Relaxed structures: NaAlF4

In NaAlF4, one Al atom in 4 was replaced by Zn or Ga. All runs used one cell of 24 atoms, in which the atoms and the lattice relaxed.

NaAlF4 (P21/m), relaxed in PBEsol (GPAW):
{"group": "P2_1/m", "cell": {"a": 3.655, "b": 5.29, "c": 7.738, "beta": 103.64}, "sites": [["Al", "2e", 0.0851, 0.75, 0.1703], ["F", "2a", 0, 0, 0], ["F", "2e", 0.4191, 0.25, 0.8381], ["F", "4f", 0.17, 0.5126, 0.3403], ["Na", "2e", 0.305, 0.75, 0.6096]]}

NaAlF4 (P21/m), relaxed in r2SCAN (VASP):
{"group": "P2_1/m", "cell": {"a": 3.614, "b": 5.236, "c": 7.662, "beta": 103.63}, "sites": [["Al", "2e", 0.0852, 0.75, 0.1703], ["F", "2a", 0, 0, 0], ["F", "2e", 0.4188, 0.25, 0.8376], ["F", "4f", 0.1703, 0.5122, 0.3408], ["Na", "2e", 0.3038, 0.75, 0.6075]]}

Zn substituting for Al in NaAlF4 (P21/m), 1 in 4, spin-polarized, relaxed in PBEsol (GPAW):
24
Lattice="3.6845 0.0287 5.3016 3.6845 0.0287 -5.3016 1.9005 7.4801 0" pbc="T T T"
Al 5.563 6.231 -3.966
F 5.46 4.949 -2.735
F 5.284 7.479 -2.651
F 3.942 2.513 -2.606
F 5.425 0.773 -1.325
Al 3.707 1.257 -1.325
F 1.951 1.693 -1.325
Na 3.766 4.501 -1.325
Na 7.367 4.81 -1.325
F 3.942 2.513 -0.045
F 7.197 2.746 -0.05
F 5.284 7.479 0
F 0.276 0.039 0.116
F 2.006 4.94 0.063
F 5.46 4.949 0.084
F 7.411 6.276 1.016
Na 1.868 2.845 1.117
Al 5.563 6.231 1.315
Na 5.552 2.874 1.533
F 3.726 6.248 1.635
F 3.961 0.068 2.535
F 5.691 4.969 2.588
F 3.512 2.717 2.7
Zn 3.637 1.32 3.976

Zn substituting for Al in NaAlF4 (P21/m), 1 in 4, spin-polarized, relaxed in r2SCAN (VASP):
24
Lattice="3.6422 0.0271 5.2503 3.6422 0.0271 -5.2503 1.8761 7.398 0" pbc="T T T"
Al 5.493 6.157 -3.925
F 5.377 4.878 -2.718
F 3.924 2.462 -2.589
F 5.2 7.383 -2.619
F 5.363 0.721 -1.313
Al 3.668 1.23 -1.313
F 1.936 1.707 -1.313
Na 3.724 4.423 -1.313
Na 7.26 4.806 -1.313
F 7.1 2.734 -0.054
F 3.924 2.462 -0.036
F 5.2 7.383 -0.007
F 0.281 0.05 0.13
F 1.998 4.89 0.054
F 5.377 4.878 0.093
F 7.321 6.2 0.981
Na 1.852 2.836 1.085
Al 5.493 6.157 1.3
Na 5.494 2.863 1.54
F 3.678 6.173 1.645
F 3.924 0.077 2.495
F 5.64 4.917 2.571
F 3.458 2.707 2.68
Zn 3.6 1.305 3.938

Zn substituting for Al in NaAlF4 (P21/m), 1 in 4, spin-polarized, relaxed in PBEsol+D3(BJ) (SIESTA):
24
Lattice="3.6194 0.034 5.2811 3.6194 0.034 -5.2811 1.8789 7.3063 0" pbc="T T T"
Al 5.475 6.102 -3.961
F 5.344 4.813 -2.741
F 3.957 2.415 -2.605
F 5.096 7.294 -2.627
F 5.329 0.578 -1.32
Al 3.648 1.202 -1.32
F 1.918 1.791 -1.32
Na 3.725 4.363 -1.32
Na 7.254 4.78 -1.32
F 3.957 2.415 -0.036
F 7.02 2.78 -0.038
F 2.024 4.825 0.048
F 5.096 7.294 -0.014
F 5.344 4.813 0.101
F 0.335 0.109 0.176
F 7.289 6.15 0.925
Na 1.845 2.699 1.035
Al 5.475 6.102 1.32
Na 5.464 2.733 1.606
F 3.669 6.116 1.716
F 3.954 0.143 2.465
F 5.644 4.859 2.593
F 3.401 2.746 2.679
Zn 3.528 1.332 3.961

Ga substituting for Al in NaAlF4 (P21/m), 1 in 4, relaxed in PBEsol (GPAW):
24
Lattice="3.6714 0.003 5.3201 3.6714 0.003 -5.3201 1.8418 7.5471 0" pbc="T T T"
Al 5.507 6.255 -3.976
F 5.407 4.974 -2.744
F 3.844 2.502 -2.595
F 5.299 7.517 -2.647
F 5.461 0.853 -1.33
Al 3.685 1.244 -1.33
F 1.884 1.549 -1.33
Na 3.704 4.52 -1.33
Na 7.303 4.723 -1.33
F 3.844 2.502 -0.066
F 7.202 2.688 -0.029
F 5.299 7.517 -0.013
F 0.211 0.017 0.083
F 1.946 4.992 0.066
F 5.407 4.974 0.084
F 7.347 6.31 1.072
Na 1.834 2.955 1.214
Al 5.507 6.255 1.316
Na 5.506 2.958 1.446
F 3.675 6.307 1.588
F 3.882 0.02 2.578
F 5.617 4.995 2.594
F 3.53 2.685 2.689
Ga 3.643 1.319 3.99

Ga substituting for Al in NaAlF4 (P21/m), 1 in 4, relaxed in r2SCAN (VASP):
24
Lattice="3.6266 0.0021 5.2622 3.6266 0.0021 -5.2622 1.8175 7.4692 0" pbc="T T T"
Al 5.439 6.191 -3.936
F 5.331 4.92 -2.717
F 3.803 2.476 -2.571
F 5.223 7.44 -2.62
F 5.396 0.85 -1.316
Al 3.636 1.23 -1.316
F 1.856 1.541 -1.316
Na 3.669 4.451 -1.316
Na 7.216 4.66 -1.316
F 3.803 2.476 -0.06
F 7.108 2.654 -0.031
F 5.223 7.44 -0.011
F 0.209 0.018 0.076
F 1.931 4.937 0.061
F 5.331 4.92 0.086
F 7.255 6.244 1.049
Na 1.815 2.937 1.199
Al 5.439 6.191 1.305
Na 5.441 2.939 1.432
F 3.628 6.242 1.583
F 3.836 0.02 2.555
F 5.558 4.939 2.57
F 3.482 2.652 2.663
Ga 3.597 1.306 3.947

Ga substituting for Al in NaAlF4 (P21/m), 1 in 4, relaxed in PBEsol+D3(BJ) (SIESTA):
24
Lattice="3.6222 0.0036 5.2668 3.6222 0.0036 -5.2668 1.8185 7.3994 0" pbc="T T T"
Al 5.434 6.132 -3.945
F 5.309 4.853 -2.728
F 3.846 2.45 -2.583
F 5.149 7.371 -2.621
F 5.392 0.728 -1.317
Al 3.637 1.216 -1.317
F 1.853 1.643 -1.317
Na 3.667 4.432 -1.317
Na 7.196 4.683 -1.317
F 3.846 2.45 -0.05
F 7.061 2.651 -0.029
F 1.947 4.882 0.044
F 5.149 7.371 -0.012
F 0.287 0.041 0.087
F 5.309 4.853 0.095
F 7.248 6.197 0.973
Na 1.814 2.851 1.144
Al 5.434 6.132 1.312
Na 5.436 2.854 1.49
F 3.626 6.194 1.66
F 3.909 0.044 2.547
F 5.569 4.886 2.589
F 3.439 2.648 2.662
Ga 3.577 1.311 3.95
